Relaxed structures: SnGe4O9

One point defect at a time was put into SnGe4O9: Sn interstitial; Cu interstitial. The perfect cell has 28 atoms. Its lattice was held, and the atoms relaxed.

SnGe4O9 (C2), relaxed in PBEsol (VASP):
{"group": "C2", "cell": {"a": 7.362, "b": 11.408, "c": 4.686, "beta": 115.23}, "sites": [["Ge", "2a", 0, 0.6968, 0], ["Ge", "2b", 0, 0.5231, 0.5], ["Ge", "4c", 0.2214, 0.2995, 0.3183], ["O", "2a", 0, 0.2548, 0], ["O", "4c", 0.1051, 0.8279, 0.8457], ["O", "4c", 0.1364, 0.5849, 0.8727], ["O", "4c", 0.2004, 0.4326, 0.4993], ["O", "4c", 0.2181, 0.6887, 0.4], ["Sn", "2a", 0, 0.9951, 0]]}

A neutral Sn interstitial in SnGe4O9 (C2), 28-atom cell, relaxed in r2SCAN (VASP):
{"group": "C2", "cell": {"a": 9.144, "b": 11.497, "c": 7.386, "beta": 112.34}, "sites": [["Ge", "2a", 0, 0.7675, 0], ["Ge", "2b", 0, 0.2646, 0.5], ["Ge", "4c", 0.0934, 0.0428, 0.8139], ["Ge", "4c", 0.0943, 0.5452, 0.3139], ["Ge", "4c", 0.2436, 0.4513, 0.7447], ["O", "4c", 0.0142, 0.1761, 0.7018], ["O", "4c", 0.026, 0.6823, 0.2079], ["O", "4c", 0.0556, 0.4441, 0.7885], ["O", "4c", 0.0572, 0.9405, 0.2863], ["O", "4c", 0.1681, 0.0733, 0.0655], ["O", "4c", 0.1695, 0.5724, 0.5642], ["O", "4c", 0.1775, 0.3373, 0.5513], ["O", "4c", 0.1785, 0.8412, 0.0472], ["O", "4c", 0.2492, 0.4959, 0.2469], ["Sn", "2b", 0, 0.7981, 0.5], ["Sn", "4c", 0.1651, 0.2724, 0.148]]}

A neutral Cu interstitial in SnGe4O9 (C2), 28-atom cell, spin-polarized, relaxed in r2SCAN (VASP):
{"group": "C2", "cell": {"a": 9.144, "b": 11.497, "c": 7.386, "beta": 112.34}, "sites": [["Cu", "2b", 0, 0.8698, 0.5], ["Ge", "2a", 0, 0.7632, 0], ["Ge", "2b", 0, 0.27, 0.5], ["Ge", "4c", 0.0913, 0.543, 0.3105], ["Ge", "4c", 0.093, 0.0528, 0.8175], ["Ge", "4c", 0.2496, 0.4447, 0.7512], ["O", "4c", 0.0009, 0.6733, 0.1952], ["O", "4c", 0.0052, 0.182, 0.7002], ["O", "4c", 0.0518, 0.9446, 0.2816], ["O", "4c", 0.0524, 0.4361, 0.7708], ["O", "4c", 0.1716, 0.0717, 0.0717], ["O", "4c", 0.173, 0.5718, 0.5651], ["O", "4c", 0.1782, 0.8346, 0.0516], ["O", "4c", 0.1843, 0.3343, 0.551], ["O", "4c", 0.2468, 0.005, 0.7485], ["Sn", "4c", 0.2328, 0.7444, 0.7258]]}

A neutral Cu interstitial in SnGe4O9 (C2), 28-atom cell, spin-polarized, relaxed in PBEsol (VASP):
{"group": "C2", "cell": {"a": 9.122, "b": 11.408, "c": 7.362, "beta": 111.67}, "sites": [["Cu", "2b", 0, 0.8725, 0.5], ["Ge", "2a", 0, 0.7645, 0], ["Ge", "2b", 0, 0.2714, 0.5], ["Ge", "4c", 0.0913, 0.5433, 0.3119], ["Ge", "4c", 0.0923, 0.053, 0.8188], ["Ge", "4c", 0.249, 0.4445, 0.7514], ["O", "4c", 0, 0.6743, 0.1967], ["O", "4c", 0.0024, 0.1826, 0.7009], ["O", "4c", 0.0499, 0.4331, 0.7688], ["O", "4c", 0.0502, 0.9416, 0.2793], ["O", "4c", 0.171, 0.0733, 0.0731], ["O", "4c", 0.1728, 0.5725, 0.5662], ["O", "4c", 0.1808, 0.8337, 0.0492], ["O", "4c", 0.1869, 0.3329, 0.5507], ["O", "4c", 0.2472, 0.0027, 0.7498], ["Sn", "4c", 0.2338, 0.7482, 0.7264]]}
